Triclinic Ag3Zn4Al4 from first principles

The starting structure is a calculated one from the Alexandria database (agm005705521).

Our DFT code relaxed the cell in r2SCAN, with our DFT code's soft PAW datasets, plane waves to 500 eV, Gaussian smearing of 0.1 eV. A copy was also relaxed with PBEsol (our DFT code) and the machine-learned potential PET-OMAD-S.

Computing times, on virtual CPUs of a shared AMD EPYC server
Method | k-points | One run
r2SCAN (our DFT code) | 7×6×6 | 1.9 min on 1 CPU
r2SCAN (VASP) | 7×6×6 | not given
PBEsol (our DFT code) | 7×6×6 | 83 s on 1 CPU
r2SCAN+SOC (our DFT code) | 7×6×6 | 84 s on 4 CPUs
HSE06 (our DFT code) | 7×6×6 | 77 s on 8 CPUs
HSEsol (our DFT code) | 7×6×6 | 69 s on 8 CPUs
PET-OMAD-S | n/a | under 1 s on 1 CPU
One run is the wall time to compute the 11-atom cell from scratch, at fixed geometry with those k-points, plus any analysis of its bands, orbitals and charges, which differs between methods.

The density of states is a broadened average over interpolated bands, and can be 20% or more from the value at the Fermi level itself.

data_Ag3Zn4Al4
_symmetry_space_group_name_H-M 'P-1'
_symmetry_Int_Tables_number 2
_cell_length_a 4.97
_cell_length_b 6.244
_cell_length_c 6.362
_cell_angle_alpha 110.17
_cell_angle_beta 105.33
_cell_angle_gamma 97.99
loop_
_atom_site_label
_atom_site_fract_x
_atom_site_fract_y
_atom_site_fract_z
Al1 0.2749 0.4512 0.0872
Al2 0.361 0.2715 0.4543
Zn1 0.8057 0.3598 0.2686
Zn2 0.4583 0.0947 0.8245
Ag1 0 0 0
Ag2 0.1011 0.8093 0.37

Formation energy (eV/atom): r2SCAN gives 0.021, PBEsol gives −0.021, PET-OMAD-S gives −0.040
Volume per atom (Å³): r2SCAN gives 15.71, PBEsol gives 15.54, PET-OMAD-S gives 15.48
Bulk modulus (GPa): PET-OMAD-S gives 89
Density of states within 0.4 eV of E_F (states/eV per atom): r2SCAN gives 0.29, PBEsol gives 0.30
Highest phonon at Γ (cm⁻¹): PBEsol gives 302, PET-OMAD-S gives 291

It has no band gap in r2SCAN. It has none in HSE06 or HSEsol either.

At 0 K, PET-OMAD-S finds no imaginary vibration in a supercell of 22 atoms. In r2SCAN it is unstable against its elements.